Relaxed structures: Co3NiSi8

A uniaxial stress strained Co3NiSi8 along [010]. Positive strain is tensile. Indices refer to the conventional cell of the ordered crystal (C2/m). On the cubic axes of the simpler crystal in which Co and Ni aren't told apart, [010] is of the type <110>. The atoms and the rest of the lattice relaxed, so that the only stress is the imposed one.

Co3NiSi8 (C2/m), relaxed in r2SCAN (VASP):
{"group": "C2/m", "cell": {"a": 12.496, "b": 3.761, "c": 6.513, "beta": 100.0}, "sites": [["Co", "2b", 0, 0.5, 0], ["Co", "4i", 0.2495, 0.5, 0.7488], ["Ni", "2c", 0, 0, 0.5], ["Si", "4i", 0.0639, 0.5, 0.6917], ["Si", "4i", 0.0642, 0, 0.1841], ["Si", "4i", 0.188, 0.5, 0.0626], ["Si", "4i", 0.1891, 0, 0.5629]]}

Co3NiSi8 (C2/m), -1% uniaxial strain along [010], relaxed in r2SCAN (VASP):
{"group": "C2/m", "cell": {"a": 12.512, "b": 3.723, "c": 6.541, "beta": 99.75}, "sites": [["Co", "2b", 0, 0.5, 0], ["Co", "4i", 0.2496, 0.5, 0.7489], ["Ni", "2c", 0, 0, 0.5], ["Si", "4i", 0.0642, 0.5, 0.693], ["Si", "4i", 0.0645, 0, 0.1854], ["Si", "4i", 0.1876, 0.5, 0.0614], ["Si", "4i", 0.1887, 0, 0.5617]]}

Co3NiSi8 (C2/m), -1% uniaxial strain along [010], relaxed in PBEsol (VASP):
{"group": "C2/m", "cell": {"a": 12.511, "b": 3.725, "c": 6.544, "beta": 99.82}, "sites": [["Co", "2b", 0, 0.5, 0], ["Co", "4i", 0.2496, 0.5, 0.7489], ["Ni", "2c", 0, 0, 0.5], ["Si", "4i", 0.0641, 0.5, 0.693], ["Si", "4i", 0.0644, 0, 0.1855], ["Si", "4i", 0.1877, 0.5, 0.0614], ["Si", "4i", 0.1888, 0, 0.5616]]}

Co3NiSi8 (C2/m), -0.5% uniaxial strain along [010], relaxed in r2SCAN (VASP):
{"group": "C2/m", "cell": {"a": 12.504, "b": 3.742, "c": 6.526, "beta": 99.87}, "sites": [["Co", "2b", 0, 0.5, 0], ["Co", "4i", 0.2496, 0.5, 0.7489], ["Ni", "2c", 0, 0, 0.5], ["Si", "4i", 0.0641, 0.5, 0.6923], ["Si", "4i", 0.0644, 0, 0.1847], ["Si", "4i", 0.1878, 0.5, 0.062], ["Si", "4i", 0.1889, 0, 0.5623]]}

Co3NiSi8 (C2/m), -0.5% uniaxial strain along [010], relaxed in PBEsol (VASP):
{"group": "C2/m", "cell": {"a": 12.504, "b": 3.743, "c": 6.528, "beta": 99.94}, "sites": [["Co", "2b", 0, 0.5, 0], ["Co", "4i", 0.2496, 0.5, 0.7489], ["Ni", "2c", 0, 0, 0.5], ["Si", "4i", 0.064, 0.5, 0.6924], ["Si", "4i", 0.0643, 0, 0.1848], ["Si", "4i", 0.1879, 0.5, 0.062], ["Si", "4i", 0.189, 0, 0.5622]]}

Co3NiSi8 (C2/m), +0.5% uniaxial strain along [010], relaxed in r2SCAN (VASP):
{"group": "C2/m", "cell": {"a": 12.488, "b": 3.78, "c": 6.5, "beta": 100.13}, "sites": [["Co", "2b", 0, 0.5, 0], ["Co", "4i", 0.2495, 0.5, 0.7488], ["Ni", "2c", 0, 0, 0.5], ["Si", "4i", 0.0637, 0.5, 0.6912], ["Si", "4i", 0.0641, 0, 0.1836], ["Si", "4i", 0.1881, 0.5, 0.0631], ["Si", "4i", 0.1893, 0, 0.5635]]}

Co3NiSi8 (C2/m), +0.5% uniaxial strain along [010], relaxed in PBEsol (VASP):
{"group": "C2/m", "cell": {"a": 12.49, "b": 3.781, "c": 6.5, "beta": 100.18}, "sites": [["Co", "2b", 0, 0.5, 0], ["Co", "4i", 0.2495, 0.5, 0.7489], ["Ni", "2c", 0, 0, 0.5], ["Si", "4i", 0.0636, 0.5, 0.6912], ["Si", "4i", 0.0641, 0, 0.1836], ["Si", "4i", 0.1882, 0.5, 0.0631], ["Si", "4i", 0.1893, 0, 0.5633]]}

Co3NiSi8 (C2/m), +1% uniaxial strain along [010], relaxed in r2SCAN (VASP):
{"group": "C2/m", "cell": {"a": 12.48, "b": 3.799, "c": 6.488, "beta": 100.25}, "sites": [["Co", "2b", 0, 0.5, 0], ["Co", "4i", 0.2495, 0.5, 0.7488], ["Ni", "2c", 0, 0, 0.5], ["Si", "4i", 0.0635, 0.5, 0.6906], ["Si", "4i", 0.0639, 0, 0.183], ["Si", "4i", 0.1883, 0.5, 0.0636], ["Si", "4i", 0.1895, 0, 0.564]]}

Co3NiSi8 (C2/m), +1% uniaxial strain along [010], relaxed in PBEsol (VASP):
{"group": "C2/m", "cell": {"a": 12.482, "b": 3.8, "c": 6.488, "beta": 100.3}, "sites": [["Co", "2b", 0, 0.5, 0], ["Co", "4i", 0.2495, 0.5, 0.7488], ["Ni", "2c", 0, 0, 0.5], ["Si", "4i", 0.0635, 0.5, 0.6907], ["Si", "4i", 0.064, 0, 0.1831], ["Si", "4i", 0.1883, 0.5, 0.0636], ["Si", "4i", 0.1895, 0, 0.5638]]}

Co3NiSi8 (C2/m), +1% uniaxial strain along [010], other dimensions held, relaxed in r2SCAN (VASP):
{"group": "C2/m", "cell": {"a": 12.495, "b": 3.799, "c": 6.513, "beta": 100.0}, "sites": [["Co", "2b", 0, 0.5, 0], ["Co", "4i", 0.2496, 0.5, 0.7488], ["Ni", "2c", 0, 0, 0.5], ["Si", "4i", 0.0636, 0.5, 0.6908], ["Si", "4i", 0.0639, 0, 0.183], ["Si", "4i", 0.1883, 0.5, 0.0636], ["Si", "4i", 0.1895, 0, 0.564]]}

Co3NiSi8 (C2/m), +1% uniaxial strain along [010], other dimensions held, relaxed in PBEsol (VASP):
{"group": "C2/m", "cell": {"a": 12.497, "b": 3.8, "c": 6.514, "beta": 100.06}, "sites": [["Co", "2b", 0, 0.5, 0], ["Co", "4i", 0.2495, 0.5, 0.7489], ["Ni", "2c", 0, 0, 0.5], ["Si", "4i", 0.0635, 0.5, 0.6908], ["Si", "4i", 0.0639, 0, 0.1831], ["Si", "4i", 0.1883, 0.5, 0.0636], ["Si", "4i", 0.1895, 0, 0.5639]]}
